Relaxed structures: TaRhCoZn

In TaRhCoZn, every Zn atom was replaced by Cd or Hg. Each began in the structure of TaRhCoZn, and the atoms and the lattice relaxed within its symmetry.

TaRhCoZn (I-4m2), relaxed in PBEsol (VASP):
{"group": "I-4m2", "cell": {"a": 3.986, "c": 6.761}, "sites": [["Co", "2d", 0, 0.5, 0.75], ["Rh", "2c", 0, 0.5, 0.25], ["Ta", "2a", 0, 0, 0], ["Zn", "2b", 0, 0, 0.5]]}

TaRhCoZn (I-4m2), relaxed in BEEF-vdW (VASP):
{"group": "I-4m2", "cell": {"a": 4.061, "c": 6.831}, "sites": [["Co", "2d", 0, 0.5, 0.75], ["Rh", "2c", 0, 0.5, 0.25], ["Ta", "2a", 0, 0, 0], ["Zn", "2b", 0, 0, 0.5]]}

TaRhCoCd (I-4m2), relaxed in BEEF-vdW (VASP):
{"group": "I-4m2", "cell": {"a": 4.223, "c": 6.935}, "sites": [["Cd", "2b", 0, 0, 0.5], ["Co", "2d", 0, 0.5, 0.75], ["Rh", "2c", 0, 0.5, 0.25], ["Ta", "2a", 0, 0, 0]]}

TaRhCoHg (I-4m2), relaxed in PBEsol (VASP):
{"group": "I-4m2", "cell": {"a": 4.074, "c": 7.151}, "sites": [["Co", "2d", 0, 0.5, 0.75], ["Hg", "2b", 0, 0, 0.5], ["Rh", "2c", 0, 0.5, 0.25], ["Ta", "2a", 0, 0, 0]]}

TaRhCoHg (I-4m2), relaxed in BEEF-vdW (VASP):
{"group": "I-4m2", "cell": {"a": 4.166, "c": 7.211}, "sites": [["Co", "2d", 0, 0.5, 0.75], ["Hg", "2b", 0, 0, 0.5], ["Rh", "2c", 0, 0.5, 0.25], ["Ta", "2a", 0, 0, 0]]}

TaRhCoCd (I-4m2), held on the lattice of TaRhCoZn, spin-polarized, relaxed in r2SCAN (VASP):
{"group": "I-4m2", "cell": {"a": 4.024, "c": 6.735}, "sites": [["Cd", "2b", 0, 0, 0.5], ["Co", "2d", 0, 0.5, 0.75], ["Rh", "2c", 0, 0.5, 0.25], ["Ta", "2a", 0, 0, 0]]}

TaRhCoCd (I-4m2), held on the lattice of TaRhCoZn, spin-polarized, relaxed in PBEsol (VASP):
{"group": "I-4m2", "cell": {"a": 3.986, "c": 6.76}, "sites": [["Cd", "2b", 0, 0, 0.5], ["Co", "2d", 0, 0.5, 0.75], ["Rh", "2c", 0, 0.5, 0.25], ["Ta", "2a", 0, 0, 0]]}

TaRhCoCd (I-4m2), held on the lattice of TaRhCoZn, spin-polarized, relaxed in BEEF-vdW (VASP):
{"group": "I-4m2", "cell": {"a": 4.062, "c": 6.829}, "sites": [["Cd", "2b", 0, 0, 0.5], ["Co", "2d", 0, 0.5, 0.75], ["Rh", "2c", 0, 0.5, 0.25], ["Ta", "2a", 0, 0, 0]]}
